Relaxed structures: K2NaSbO4

In K2NaSbO4, every K atom was replaced by Rb, Cs or Tl. Each began in the structure of K2NaSbO4, and the atoms and the lattice relaxed within its symmetry.

K2NaSbO4 (I-4), relaxed in PBEsol (VASP):
{"group": "I-4", "cell": {"a": 6.136, "c": 7.793}, "sites": [["K", "2a", 0, 0, 0], ["K", "2d", 0, 0.5, 0.75], ["Na", "2b", 0, 0, 0.5], ["O", "8g", 0.1628, 0.7044, 0.3819], ["Sb", "2c", 0, 0.5, 0.25]]}

K2NaSbO4 (I-4), relaxed in B1WC (VASP):
{"group": "I-4", "cell": {"a": 6.091, "c": 7.896}, "sites": [["K", "2a", 0, 0, 0], ["K", "2d", 0, 0.5, 0.75], ["Na", "2b", 0, 0, 0.5], ["O", "8g", 0.1619, 0.7041, 0.3793], ["Sb", "2c", 0, 0.5, 0.25]]}

K2NaSbO4 (I-4), relaxed in HSE06 (VASP) (doubtful: it relaxed to a cell whose proportions differ from the given one's by over 8%):
{"group": "I-4", "cell": {"a": 5.972, "c": 8.612}, "sites": [["K", "2a", 0, 0, 0], ["K", "2d", 0, 0.5, 0.75], ["Na", "2b", 0, 0, 0.5], ["O", "8g", 0.1626, 0.7093, 0.3692], ["Sb", "2c", 0, 0.5, 0.25]]}

Rb2NaSbO4 (I-4), relaxed in r2SCAN (GPAW):
{"group": "I-4", "cell": {"a": 6.329, "c": 7.85}, "sites": [["Na", "2b", 0, 0, 0.5], ["O", "8g", 0.1413, 0.7042, 0.3813], ["Rb", "2a", 0, 0, 0], ["Rb", "2d", 0, 0.5, 0.75], ["Sb", "2c", 0, 0.5, 0.25]]}

Rb2NaSbO4 (I-4), relaxed in B1WC (VASP):
{"group": "I-4", "cell": {"a": 6.277, "c": 7.939}, "sites": [["Na", "2b", 0, 0, 0.5], ["O", "8g", 0.1456, 0.7051, 0.3802], ["Rb", "2a", 0, 0, 0], ["Rb", "2d", 0, 0.5, 0.75], ["Sb", "2c", 0, 0.5, 0.25]]}

Rb2NaSbO4 (I-4), relaxed in HSE06 (VASP):
{"group": "I-4", "cell": {"a": 6.266, "c": 8.27}, "sites": [["Na", "2b", 0, 0, 0.5], ["O", "8g", 0.1434, 0.7068, 0.3753], ["Rb", "2a", 0, 0, 0], ["Rb", "2d", 0, 0.5, 0.75], ["Sb", "2c", 0, 0.5, 0.25]]}

Cs2NaSbO4 (I-4), relaxed in r2SCAN (GPAW):
{"group": "I-4", "cell": {"a": 6.472, "c": 8.283}, "sites": [["Cs", "2a", 0, 0, 0], ["Cs", "2d", 0, 0.5, 0.75], ["Na", "2b", 0, 0, 0.5], ["O", "8g", 0.1216, 0.709, 0.3757], ["Sb", "2c", 0, 0.5, 0.25]]}

Cs2NaSbO4 (I-4), relaxed in B1WC (VASP):
{"group": "I-4", "cell": {"a": 6.42, "c": 8.247}, "sites": [["Cs", "2a", 0, 0, 0], ["Cs", "2d", 0, 0.5, 0.75], ["Na", "2b", 0, 0, 0.5], ["O", "8g", 0.1283, 0.7089, 0.3764], ["Sb", "2c", 0, 0.5, 0.25]]}

Tl2NaSbO4 (I-4), relaxed in GAM (VASP):
{"group": "I-4", "cell": {"a": 5.911, "c": 9.739}, "sites": [["Na", "2b", 0, 0, 0.5], ["O", "8g", 0.1533, 0.7126, 0.3614], ["Sb", "2c", 0, 0.5, 0.25], ["Tl", "2a", 0, 0, 0], ["Tl", "2d", 0, 0.5, 0.75]]}

Tl2NaSbO4 (I-4), relaxed in r2SCAN (GPAW) (doubtful: it relaxed to a cell whose proportions differ from the given one's by over 8%):
{"group": "I-4", "cell": {"a": 5.94, "c": 8.832}, "sites": [["Na", "2b", 0, 0, 0.5], ["O", "8g", 0.1571, 0.7113, 0.3681], ["Sb", "2c", 0, 0.5, 0.25], ["Tl", "2a", 0, 0, 0], ["Tl", "2d", 0, 0.5, 0.75]]}

Tl2NaSbO4 (I-4), relaxed in B1WC (VASP):
{"group": "I-4", "cell": {"a": 5.781, "c": 9.336}, "sites": [["Na", "2b", 0, 0, 0.5], ["O", "8g", 0.1627, 0.7151, 0.3642], ["Sb", "2c", 0, 0.5, 0.25], ["Tl", "2a", 0, 0, 0], ["Tl", "2d", 0, 0.5, 0.75]]}

Tl2NaSbO4 (I-4), relaxed in HSE06 (VASP):
{"group": "I-4", "cell": {"a": 5.839, "c": 9.533}, "sites": [["Na", "2b", 0, 0, 0.5], ["O", "8g", 0.1571, 0.7146, 0.3628], ["Sb", "2c", 0, 0.5, 0.25], ["Tl", "2a", 0, 0, 0], ["Tl", "2d", 0, 0.5, 0.75]]}

Rb2NaSbO4 (I-4), held on the lattice of K2NaSbO4, relaxed in PBEsol (VASP):
{"group": "I-4", "cell": {"a": 6.136, "c": 7.793}, "sites": [["Na", "2b", 0, 0, 0.5], ["O", "8g", 0.1526, 0.7121, 0.3799], ["Rb", "2a", 0, 0, 0], ["Rb", "2d", 0, 0.5, 0.75], ["Sb", "2c", 0, 0.5, 0.25]]}

Rb2NaSbO4 (I-4), held on the lattice of K2NaSbO4, relaxed in r2SCAN (GPAW):
{"group": "I-4", "cell": {"a": 6.18, "c": 7.572}, "sites": [["Na", "2b", 0, 0, 0.5], ["O", "8g", 0.1469, 0.7089, 0.3824], ["Rb", "2a", 0, 0, 0], ["Rb", "2d", 0, 0.5, 0.75], ["Sb", "2c", 0, 0.5, 0.25]]}

Rb2NaSbO4 (I-4), held on the lattice of K2NaSbO4, relaxed in B1WC (VASP):
{"group": "I-4", "cell": {"a": 6.08, "c": 7.943}, "sites": [["Na", "2b", 0, 0, 0.5], ["O", "8g", 0.1516, 0.7122, 0.377], ["Rb", "2a", 0, 0, 0], ["Rb", "2d", 0, 0.5, 0.75], ["Sb", "2c", 0, 0.5, 0.25]]}

Rb2NaSbO4 (I-4), held on the lattice of K2NaSbO4, relaxed in HSE06 (VASP) (doubtful: it relaxed to a cell whose proportions differ from the given one's by over 8%):
{"group": "I-4", "cell": {"a": 5.984, "c": 8.56}, "sites": [["Na", "2b", 0, 0, 0.5], ["O", "8g", 0.1498, 0.7162, 0.3696], ["Rb", "2a", 0, 0, 0], ["Rb", "2d", 0, 0.5, 0.75], ["Sb", "2c", 0, 0.5, 0.25]]}
